Relaxed structures: NiAl2O4

In NiAl2O4, one Ni atom in 4 was replaced by Ti or W. All runs used one cell of 28 atoms, in which the atoms and the lattice relaxed.

Ti substituting for Ni in NiAl2O4 (I41/amd), 1 in 4, spin-polarized, relaxed in PBEsol:
{"group": "P-4m2", "cell": {"a": 5.763, "c": 8.017}, "sites": [["Al", "4j", 0, 0.2516, 0.3802], ["Al", "4k", 0.2596, 0.5, 0.1254], ["Ni", "1c", 0.5, 0.5, 0.5], ["Ni", "2g", 0, 0.5, 0.739], ["O", "4j", 0, 0.2133, 0.6151], ["O", "4j", 0, 0.2726, 0.1288], ["O", "4k", 0.2152, 0.5, 0.3557], ["O", "4k", 0.2778, 0.5, 0.8892], ["Ti", "1a", 0, 0, 0]]}

W substituting for Ni in NiAl2O4 (I41/amd), 1 in 4, spin-polarized, relaxed in PBEsol:
{"group": "C222", "cell": {"a": 8.185, "b": 8.185, "c": 8.043}, "sites": [["Al", "8l", 0.1189, 0.3811, 0.8724], ["Al", "8l", 0.1263, 0.1263, 0.6172], ["Ni", "2c", 0, 0.5, 0.5], ["Ni", "4k", 0.25, 0.25, 0.2575], ["O", "8l", 0.1064, 0.1064, 0.3843], ["O", "8l", 0.1107, 0.3893, 0.1096], ["O", "8l", 0.1401, 0.1401, 0.8671], ["O", "8l", 0.1425, 0.3575, 0.6427], ["W", "2a", 0, 0, 0]]}
